Crystal record: Lu4InGaN6 (P2/m)

This crystal was built from Sc4InGaN6 (P2/m; itself made from ScN by substitution) by replacing Sc by Lu.

Our DFT code relaxed the cell in HSE06, with our DFT code's soft PAW datasets, plane waves to 420 eV, Gaussian smearing of 0.02 eV. A copy was also relaxed with r2SCAN (our DFT code) and the machine-learned potential PET-OMat-S.

Computing times, on virtual CPUs of a shared AMD EPYC server
Method | k-points | One run
HSE06 (our DFT code) | 5×8×4 | 75 s on 4 CPUs
HSE06 (VASP) | 3×5×2 | not given
r2SCAN (our DFT code) | 5×8×4 | 72 s on 1 CPU
rSCAN (VASP) | 5×8×4 | not given
LMBJ (VASP) | 5×8×4 | not given
TPSSh (VASP) | 3×5×2 | not given
PET-OMat-S | n/a | under 1 s on 1 CPU
One run is the wall time to compute the 12-atom cell from scratch, at fixed geometry with those k-points, plus any analysis of its bands, orbitals and charges, which differs between methods. Semilocal runs correct the energies, forces and stresses of HSE06 (VASP) for a coarse k-mesh, and a single run's time leaves them out.

The crystal is monoclinic (P2/m). Its primitive cell in extended XYZ format, in Å:
12
Lattice="5.7455 0 0.0053 0 3.3197 0 0.0074 0 7.9379" pbc="T T T"
N 1.018 0 5.232
N 3.792 1.66 5.202
N 4.734 0 2.711
N 0 1.66 0
N 1.961 1.66 2.742
N 2.873 0 0.003
Lu 4.786 0 6.561
Lu 1.931 1.66 6.548
Lu 3.822 1.66 1.395
Lu 0.967 0 1.382
Ga 2.876 0 3.972
In 0.004 1.66 3.969

Lu has 6 N at 2.30 to 2.38 Å; In has 6 N at 2.31 to 2.32 Å; Ga has 6 N at 2.25 to 2.26 Å.

Band gap (eV): HSE06 gives 2.09, r2SCAN gives 1.38
Formation energy (eV/atom): HSE06 gives −1.174, r2SCAN gives −1.349, PET-OMat-S gives −1.231
Volume per atom (Å³): HSE06 gives 12.62, r2SCAN gives 12.57, PET-OMat-S gives 12.76
Bulk modulus (GPa): PET-OMat-S gives 172
Shear modulus (GPa): PET-OMat-S gives 84
Debye temperature from elasticity (K): PET-OMat-S gives 402

All-electron LDA in the program FLEUR disagrees on the band gap, giving 0.85 eV.

At 0 K, PBEsol in our DFT code finds no imaginary vibration at the zone centre, though r2SCAN finds it unstable, with imaginary vibration at the zone centre (down to 27i cm⁻¹).